Relaxed structures: Hg2ZnS2Se

A uniaxial stress strained Hg2ZnS2Se along [1-100]. Positive strain is tensile. Indices refer to the conventional cell of the ordered crystal (P3m1). The atoms and the rest of the lattice relaxed, so that the only stress is the imposed one.

Hg2ZnS2Se (P3m1), -1% uniaxial strain along [1-100], relaxed in PBE:
{"group": "Cm", "cell": {"a": 7.118, "b": 4.172, "c": 10.362, "beta": 90.41}, "sites": [["Hg", "2a", 0.3317, 0, 0.6731], ["Hg", "2a", 0.4989, 0.5, 0.0123], ["S", "2a", 0.0009, 0, 0.2611], ["S", "2a", 0.334, 0, 0.9182], ["Se", "2a", 0.1669, 0.5, 0.562], ["Zn", "2a", 0.1676, 0.5, 0.3234]]}

Hg2ZnS2Se (P3m1), -2% uniaxial strain along [1-100], relaxed in PBE:
{"group": "Cm", "cell": {"a": 7.047, "b": 4.191, "c": 10.382, "beta": 90.83}, "sites": [["Hg", "2a", 0.3301, 0, 0.6735], ["Hg", "2a", 0.498, 0.5, 0.0127], ["S", "2a", 0.0018, 0, 0.2608], ["S", "2a", 0.3347, 0, 0.9179], ["Se", "2a", 0.1671, 0.5, 0.5616], ["Zn", "2a", 0.1684, 0.5, 0.3235]]}

Hg2ZnS2Se (P3m1), -3% uniaxial strain along [1-100], relaxed in PBE:
{"group": "Cm", "cell": {"a": 6.975, "b": 4.211, "c": 10.402, "beta": 91.29}, "sites": [["Hg", "2a", 0.3278, 0, 0.6739], ["Hg", "2a", 0.4969, 0.5, 0.0131], ["S", "2a", 0.0033, 0, 0.2606], ["S", "2a", 0.3355, 0, 0.9176], ["Se", "2a", 0.1669, 0.5, 0.5612], ["Zn", "2a", 0.1696, 0.5, 0.3237]]}

Hg2ZnS2Se (P3m1), -3% uniaxial strain along [1-100], other dimensions held, relaxed in PBE:
{"group": "Cm", "cell": {"a": 6.975, "b": 4.151, "c": 10.342, "beta": 90.0}, "sites": [["Hg", "2a", 0.328, 0, 0.6743], ["Hg", "2a", 0.4965, 0.5, 0.0138], ["S", "2a", 0.0037, 0, 0.2608], ["S", "2a", 0.3357, 0, 0.9175], ["Se", "2a", 0.1676, 0.5, 0.5605], ["Zn", "2a", 0.1686, 0.5, 0.3231]]}
